Relaxed structures: TaVSe5

Hydrostatic pressure was applied to TaVSe5. The atoms and the lattice relaxed at each pressure.

TaVSe5 (I4mm), at 0.5 GPa, spin-polarized, relaxed in PBE:
{"group": "I4mm", "cell": {"a": 6.653, "c": 11.772}, "sites": [["Se", "2a", 0, 0, 0.9957], ["Se", "8c", 0.2463, 0.2463, 0.7523], ["Ta", "2a", 0, 0, 0.1966], ["V", "2a", 0, 0, 0.7985]]}

TaVSe5 (I4mm), at 1 GPa, spin-polarized, relaxed in PBE:
{"group": "I4mm", "cell": {"a": 6.646, "c": 11.612}, "sites": [["Se", "2a", 0, 0, 0.9955], ["Se", "8c", 0.2457, 0.2457, 0.752], ["Ta", "2a", 0, 0, 0.1988], ["V", "2a", 0, 0, 0.7976]]}

TaVSe5 (I4mm), at 2 GPa, spin-polarized, relaxed in PBE:
{"group": "I4mm", "cell": {"a": 6.638, "c": 11.347}, "sites": [["Se", "2a", 0, 0, 0.9954], ["Se", "8c", 0.2452, 0.2452, 0.7517], ["Ta", "2a", 0, 0, 0.2023], ["V", "2a", 0, 0, 0.7954]]}
